HfTaAl (P63/mmc)

HfTaAl was modelled from Zr2Al (P63/mmc) by replacing 50% of the Zr by Hf in an ordered pattern, then replacing Zr by Ta.

We optimised the atoms and lattice with plane-wave r2SCAN in our DFT code, keeping the symmetry. For comparison we relaxed it with PBEsol (our DFT code), the machine-learned potential MACE-MPA-0 and the hybrid HSE06 (our DFT code).

Computing times, on virtual CPUs of a shared AMD EPYC server
Method | k-points | One run
r2SCAN (our DFT code) | 8×8×6 | 25 s on 1 CPU
r2SCAN (VASP) | 8×8×6 | not given
PBEsol (our DFT code) | 8×8×6 | 20 s on 1 CPU
TPSS (VASP) | 8×8×6 | not given
HSE06 (our DFT code) | 7×7×5 | 34 s on 4 CPUs
MACE-MPA-0 | n/a | under 1 s on 1 CPU
One run is the wall time to compute the 6-atom cell from scratch, at fixed geometry with those k-points, plus any analysis of its bands, orbitals and charges, which differs between methods.

HSE06 tends to make a metal's bands too wide and its moments too large, so a GGA is often nearer to measurement. The density of states is a broadened average over interpolated bands, and can be 20% or more from the value at the Fermi level itself.

{"space_group": "P63/mmc (No. 194)", "abc_angstrom": [4.751, 4.751, 5.582], "angles": [90, 90, 120], "sites": [["Al", "2d", 0.6667, 0.3333, 0.25], ["Ta", "2a", 0, 0, 0], ["Hf", "2c", 0.3333, 0.6667, 0.25]]}

Property | Method and value
Formation energy (eV/atom) | r2SCAN gives −0.287, PBEsol gives −0.242, MACE-MPA-0 gives −0.183, HSE06 gives −0.301
Volume per atom (Å³) | r2SCAN gives 18.18, PBEsol gives 17.86, MACE-MPA-0 gives 18.13, HSE06 gives 18.26
Bulk modulus (GPa) | r2SCAN gives 151, PBEsol gives 152, MACE-MPA-0 gives 168, HSE06 gives 152
Density of states at E_F (states/eV per atom) | r2SCAN gives 0.33, PBEsol gives 0.37
Shear modulus (GPa) | r2SCAN gives 83, PBEsol gives 78, MACE-MPA-0 gives 70, HSE06 gives 88
Debye temperature from elasticity (K) | r2SCAN gives 334, PBEsol gives 324, MACE-MPA-0 gives 309, HSE06 gives 344

It has no band gap in r2SCAN, and the states at the Fermi level are mainly Ta d and Hf d.

At 0 K, PBEsol finds no imaginary vibration at the zone centre.